Relaxed structures: Ru3CuAl4

In Ru3CuAl4, one Al atom in 16 (next to 6 Al and 8 Ru) was replaced by Zn, Ga or Pb. All runs used one cell of 32 atoms, in which the atoms and the lattice relaxed.

Ru3CuAl4 (Pmmm), relaxed in HSE06:
{"group": "Pmmm", "cell": {"a": 3.053, "b": 4.117, "c": 8.337}, "sites": [["Al", "1f", 0.5, 0.5, 0], ["Al", "1h", 0.5, 0.5, 0.5], ["Al", "2s", 0.5, 0, 0.2373], ["Cu", "1c", 0, 0, 0.5], ["Ru", "1a", 0, 0, 0], ["Ru", "2r", 0, 0.5, 0.2662]]}

Ru3CuAl4 (Pmmm), relaxed in HSEsol:
{"group": "Pmmm", "cell": {"a": 3.035, "b": 4.093, "c": 8.281}, "sites": [["Al", "1f", 0.5, 0.5, 0], ["Al", "1h", 0.5, 0.5, 0.5], ["Al", "2s", 0.5, 0, 0.238], ["Cu", "1c", 0, 0, 0.5], ["Ru", "1a", 0, 0, 0], ["Ru", "2r", 0, 0.5, 0.266]]}

Zn substituting for Al (next to 6 Al and 8 Ru) in Ru3CuAl4 (Pmmm), 1 in 16, relaxed in r2SCAN:
{"group": "Fmmm", "cell": {"a": 8.257, "b": 12.254, "c": 16.67}, "sites": [["Al", "4b", 0, 0, 0.5], ["Al", "8c", 0, 0.25, 0.25], ["Al", "8h", 0, 0.2493, 0.5], ["Al", "8i", 0, 0, 0.25], ["Al", "16j", 0.25, 0.25, 0.1202], ["Al", "16n", 0.2494, 0, 0.1197], ["Cu", "16k", 0.25, 0.1248, 0.25], ["Ru", "16m", 0, 0.1247, 0.3671], ["Ru", "16m", 0, 0.1257, 0.1331], ["Ru", "16o", 0.2493, 0.1257, 0.5], ["Zn", "4a", 0, 0, 0]]}

Zn substituting for Al (next to 6 Al and 8 Ru) in Ru3CuAl4 (Pmmm), 1 in 16, relaxed in PBEsol:
{"group": "Fmmm", "cell": {"a": 8.24, "b": 12.231, "c": 16.636}, "sites": [["Al", "4b", 0, 0, 0.5], ["Al", "8c", 0, 0.25, 0.25], ["Al", "8h", 0, 0.2495, 0.5], ["Al", "8i", 0, 0, 0.25], ["Al", "16j", 0.25, 0.25, 0.1204], ["Al", "16n", 0.2493, 0, 0.1198], ["Cu", "16k", 0.25, 0.1247, 0.25], ["Ru", "16m", 0, 0.1247, 0.3673], ["Ru", "16m", 0, 0.1256, 0.1328], ["Ru", "16o", 0.2494, 0.1256, 0.5], ["Zn", "4a", 0, 0, 0]]}

Zn substituting for Al (next to 6 Al and 8 Ru) in Ru3CuAl4 (Pmmm), 1 in 16, relaxed in HSE06:
{"group": "Fmmm", "cell": {"a": 8.231, "b": 12.254, "c": 16.676}, "sites": [["Al", "4b", 0, 0, 0.5], ["Al", "8c", 0, 0.25, 0.25], ["Al", "8h", 0, 0.2497, 0], ["Al", "8i", 0, 0, 0.2501], ["Al", "16j", 0.25, 0.25, 0.1188], ["Al", "16n", 0.249, 0, 0.1179], ["Cu", "16k", 0.25, 0.1247, 0.25], ["Ru", "16m", 0, 0.1247, 0.3665], ["Ru", "16m", 0, 0.1259, 0.1342], ["Ru", "16o", 0.2479, 0.1261, 0.5], ["Zn", "4a", 0, 0, 0]]}

Ga substituting for Al (next to 6 Al and 8 Ru) in Ru3CuAl4 (Pmmm), 1 in 16, relaxed in r2SCAN:
{"group": "Fmmm", "cell": {"a": 8.261, "b": 12.237, "c": 16.674}, "sites": [["Al", "4b", 0, 0, 0.5], ["Al", "8c", 0, 0.25, 0.25], ["Al", "8h", 0, 0.2481, 0.5], ["Al", "8i", 0, 0, 0.25], ["Al", "16j", 0.25, 0.25, 0.1201], ["Al", "16n", 0.2493, 0, 0.3793], ["Cu", "16k", 0.25, 0.1252, 0.25], ["Ga", "4a", 0, 0, 0], ["Ru", "16m", 0, 0.125, 0.3675], ["Ru", "16m", 0, 0.1252, 0.1327], ["Ru", "16o", 0.2488, 0.1248, 0]]}

Ga substituting for Al (next to 6 Al and 8 Ru) in Ru3CuAl4 (Pmmm), 1 in 16, relaxed in PBEsol:
{"group": "Fmmm", "cell": {"a": 8.244, "b": 12.216, "c": 16.638}, "sites": [["Al", "4b", 0, 0, 0.5], ["Al", "8c", 0, 0.25, 0.25], ["Al", "8h", 0, 0.2482, 0.5], ["Al", "8i", 0, 0, 0.25], ["Al", "16j", 0.25, 0.25, 0.1203], ["Al", "16n", 0.2493, 0, 0.3791], ["Cu", "16k", 0.25, 0.1253, 0.25], ["Ga", "4a", 0, 0, 0], ["Ru", "16m", 0, 0.125, 0.3677], ["Ru", "16m", 0, 0.1251, 0.1325], ["Ru", "16o", 0.2487, 0.1247, 0]]}

Ga substituting for Al (next to 6 Al and 8 Ru) in Ru3CuAl4 (Pmmm), 1 in 16, relaxed in HSE06:
{"group": "Fmmm", "cell": {"a": 8.237, "b": 12.217, "c": 16.685}, "sites": [["Al", "4b", 0, 0, 0.5], ["Al", "8c", 0, 0.25, 0.25], ["Al", "8h", 0, 0.2484, 0.5], ["Al", "8i", 0, 0, 0.2501], ["Al", "16j", 0.25, 0.25, 0.1186], ["Al", "16n", 0.2494, 0, 0.3809], ["Cu", "16k", 0.25, 0.1251, 0.25], ["Ga", "4a", 0, 0, 0], ["Ru", "16m", 0, 0.1249, 0.367], ["Ru", "16m", 0, 0.1252, 0.1334], ["Ru", "16o", 0.2493, 0.125, 0]]}

Pb substituting for Al (next to 6 Al and 8 Ru) in Ru3CuAl4 (Pmmm), 1 in 16, relaxed in r2SCAN:
{"group": "Fmmm", "cell": {"a": 8.339, "b": 12.312, "c": 16.791}, "sites": [["Al", "4b", 0, 0, 0.5], ["Al", "8c", 0, 0.25, 0.25], ["Al", "8h", 0, 0.2475, 0.5], ["Al", "8i", 0, 0, 0.2508], ["Al", "16j", 0.25, 0.25, 0.1208], ["Al", "16n", 0.244, 0, 0.377], ["Cu", "16k", 0.25, 0.1258, 0.25], ["Pb", "4a", 0, 0, 0], ["Ru", "16m", 0, 0.1256, 0.3674], ["Ru", "16m", 0, 0.1264, 0.1351], ["Ru", "16o", 0.245, 0.127, 0.5]]}

Pb substituting for Al (next to 6 Al and 8 Ru) in Ru3CuAl4 (Pmmm), 1 in 16, relaxed in PBEsol:
{"group": "Fmmm", "cell": {"a": 8.326, "b": 12.28, "c": 16.758}, "sites": [["Al", "4b", 0, 0, 0.5], ["Al", "8c", 0, 0.25, 0.25], ["Al", "8h", 0, 0.248, 0.5], ["Al", "8i", 0, 0, 0.2509], ["Al", "16j", 0.25, 0.25, 0.1211], ["Al", "16n", 0.2443, 0, 0.377], ["Cu", "16k", 0.25, 0.1258, 0.25], ["Pb", "4a", 0, 0, 0], ["Ru", "16m", 0, 0.1256, 0.3676], ["Ru", "16m", 0, 0.1263, 0.1348], ["Ru", "16o", 0.2449, 0.1271, 0.5]]}

Pb substituting for Al (next to 6 Al and 8 Ru) in Ru3CuAl4 (Pmmm), 1 in 16, relaxed in HSE06:
{"group": "Fmmm", "cell": {"a": 8.306, "b": 12.296, "c": 16.799}, "sites": [["Al", "4b", 0, 0, 0.5], ["Al", "8c", 0, 0.25, 0.25], ["Al", "8h", 0, 0.2471, 0.5], ["Al", "8i", 0, 0, 0.2507], ["Al", "16j", 0.25, 0.25, 0.1193], ["Al", "16n", 0.2438, 0, 0.3787], ["Cu", "16k", 0.25, 0.1257, 0.25], ["Pb", "4a", 0, 0, 0], ["Ru", "16m", 0, 0.1255, 0.3667], ["Ru", "16m", 0, 0.1263, 0.1356], ["Ru", "16o", 0.245, 0.127, 0.5]]}

Pb substituting for Al (next to 6 Al and 8 Ru) in Ru3CuAl4 (Pmmm), 1 in 16, relaxed in HSEsol:
{"group": "Fmmm", "cell": {"a": 8.257, "b": 12.219, "c": 16.678}, "sites": [["Al", "4b", 0, 0, 0.5], ["Al", "8c", 0, 0.25, 0.25], ["Al", "8h", 0, 0.2474, 0.5], ["Al", "8i", 0, 0, 0.2508], ["Al", "16j", 0.25, 0.25, 0.1197], ["Al", "16n", 0.244, 0, 0.3784], ["Cu", "16k", 0.25, 0.1257, 0.25], ["Pb", "4a", 0, 0, 0], ["Ru", "16m", 0, 0.1255, 0.3669], ["Ru", "16m", 0, 0.1262, 0.1354], ["Ru", "16o", 0.2452, 0.127, 0.5]]}
